Computed properties of La3ScN (Pm-3m)

This crystal was built from Pr3InN (Pm-3m) by replacing Pr by La, then replacing In by Sc.

VASP relaxed the cell in PBEsol, with PBE PAW potentials (N, Sc_sv, La), a 520 eV cutoff, Gaussian smearing of 0.1 eV. That geometry also served for r2SCAN (VASP). A copy was also relaxed with the machine-learned potential MACE-MPA-0.

Computing times, on virtual CPUs of a shared server
Method | k-points | One run
PBEsol (VASP) | 7×7×7 | 88 s on 1 CPU
r2SCAN (VASP) | 7×7×7 | 98 s on 2 CPUs
MACE-MPA-0 | n/a | under 1 s on 1 CPU
One run is the wall time to compute the 5-atom cell from scratch, at fixed geometry with those k-points, plus any analysis of its bands, orbitals and charges, which differs between methods.

The density of states is a broadened average over interpolated bands, and can be 20% or more from the value at the Fermi level itself.

The crystal is cubic, Pm-3m (No. 221), with a = 5.088 Å. Its sites are N 1b (1/2, 1/2, 1/2); Sc 1a (0, 0, 0); La 3c (0, 1/2, 1/2).

Property | PBEsol | MACE-MPA-0 | r2SCAN
Formation energy (eV/atom) | −0.543 | −0.513 | n/a
Volume per atom (Å³) | 26.34 | 27.55 | n/a
Bulk modulus (GPa) | n/a | 49 | n/a
Density of states at E_F (states/eV per atom) | 1.11 | n/a | 0.99
Highest phonon at Γ (cm⁻¹) | 258 | 187 | n/a

It has no band gap in PBEsol, and the states at the Fermi level are mainly La d and Sc d.

At 0 K, PBEsol finds no imaginary vibration at the zone centre.